Crystal record: Ta3Fe2Rh (Cmmm)

The starting structure is that of NbRh (Pmma), with the Rh on one of its sites replaced by Fe, and Nb replaced by Ta.

Method
VASP relaxed the atoms and the lattice in PBE, with PBE PAW potentials (Fe_pv, Rh_pv, Ta_pv), a 520 eV cutoff, Gaussian smearing of 0.1 eV and 2×9×6 k-points along the computed cell's own vectors. The spins are collinear and spin–orbit coupling is left out, so no moment has an orbital part. An atom's moment is the part within a sphere round it, so the atoms' moments needn't add up to the cell's. In a test, such moments on V to Ni lay typically 0.2 to 0.4 μB from measured ordered moments. In a test, a search of spin orders like the one below ended with antiparallel spins for three in four known antiferromagnets, and with parallel ones for seven in eight ferromagnets.

Computing times, on virtual CPUs of a shared Intel Xeon server
Method | k-points | Work | Runs | Total CPU time
PBE (VASP) | 2×9×6 | 1 cell of 12 atoms, relaxed | 8 | 7 h
A total includes any relaxation, mostly from another method's geometry, and further runs for band edges, spin states, other properties or references, whose cells and meshes can differ.

The atoms moved far, or the cell changed much in shape, as it relaxed. So its bonds may not be those of the starting structure. The PBE formation energy is against the pure elements, each relaxed by the same method, and has no fitted corrections. In a test on known compounds, such values lay typically 0.05 eV per atom from measured enthalpies, and over 0.18 in one case of ten. It doesn't show whether the crystal is stable against other compounds.

Structure
The crystal is orthorhombic, Cmmm (No. 65), with a = 4.382 Å, b = 13.077 Å, c = 3.165 Å. These and the sites are of the conventional cell, and the computed one has 12 atoms.

Element | Site | Position | Spin moment in PBE (μB)
Fe | 4j | 0, 0.3379, 1/2 | 1.53
Rh | 2d | 0, 0, 1/2 | 0.15
Ta | 2b | 0, 1/2, 0 | −0.08
Ta | 4i | 0, 0.1745, 0 | −0.05

Results
Net spin moment of the 12-atom cell: PBE gives 5.86 μB
Formation energy: PBE gives −0.204 eV/atom
Volume: PBE gives 15.12 Å³ per atom

In PBE the state given has parallel spins, and no gap or one of under 0.1 eV. Its spins started with sizes of 3 μB on Fe. The crystal was first relaxed from a start with parallel spins, and two other patterns of signs were then tried at that geometry. The first state is the one given. The nearest other had antiparallel spins that cancel, and lay 10 meV per atom of Fe above it. So small a difference leaves the true order open. The relaxation kept the symmetry of the atoms and their starting spins. Any distortions of under 0.02 Å were then averaged out. The crystal started in the space group Pmma and ended in Cmmm.